Crystal record: TaMoCN (P-6m2)

This crystal was derived from NbMoN2 (P63/mmc; itself made from MoN by substitution) by making a 4 + 4 superlattice of N and C (0001) planes (on the ordered crystal's own axes), then replacing Nb by Ta.

How was it computed?
VASP relaxed the cell in PBEsol, with PBE PAW potentials (C, N, Mo_sv, Ta_pv), a 520 eV cutoff, Gaussian smearing of 0.1 eV. A copy was also relaxed with the machine-learned potential SevenNet-l3i5 and mBEEF (VASP).

Computing times, on virtual CPUs of a shared AMD EPYC server
Method | k-points | One run
PBEsol (VASP) | 12×12×1 | 2.4 min on 4 CPUs
mBEEF (VASP) | 12×12×1 | 3.1 min on 8 CPUs
HSE06 (VASP) | 7×7×1 | 36 min on 16 CPUs
SevenNet-l3i5 | n/a | 1.5 s on 1 CPU
One run is the wall time to compute the 16-atom cell from scratch, at fixed geometry with those k-points, plus any analysis of its bands, orbitals and charges, which differs between methods.

The formation energy's elemental references include diamond-cubic C. mBEEF is a meta-GGA that was fitted to molecules, solids and adsorption together. The density of states is a broadened average over interpolated bands, and can be 20% or more from the value at the Fermi level itself.

Where are the atoms?
data_TaMoCN
_symmetry_space_group_name_H-M 'P-6m2'
_symmetry_Int_Tables_number 187
_cell_length_a 2.921
_cell_length_b 2.921
_cell_length_c 22.834
_cell_angle_alpha 90
_cell_angle_beta 90
_cell_angle_gamma 120
loop_
_atom_site_label
_atom_site_fract_x
_atom_site_fract_y
_atom_site_fract_z
C1 0.3333 0.6667 0.1874
N1 0.3333 0.6667 0.3147
C2 0.6667 0.3333 0.0648
N2 0.6667 0.3333 0.4389
Ta1 0 0 0.2512
Ta2 0 0 0
Ta3 0 0 0.5
Mo1 0 0 0.1256
Mo2 0 0 0.3759

What does the calculation predict?
Property | Method and value
Formation energy (eV/atom) | PBEsol gives −0.550, SevenNet-l3i5 gives −0.324, mBEEF gives −0.379
Volume per atom (Å³) | PBEsol gives 10.55, SevenNet-l3i5 gives 11.03, mBEEF gives 10.53
Bulk modulus (GPa) | SevenNet-l3i5 gives 295
Density of states within 0.4 eV of E_F (states/eV per atom) | PBEsol gives 0.47, mBEEF gives 0.45

It has no band gap in PBEsol, and the states at the Fermi level are mainly Mo d and Ta d.

What is known of its stability?
At 0 K, SevenNet-l3i5 finds it unstable, with imaginary vibration in a supercell of 64 atoms (down to 121i cm⁻¹).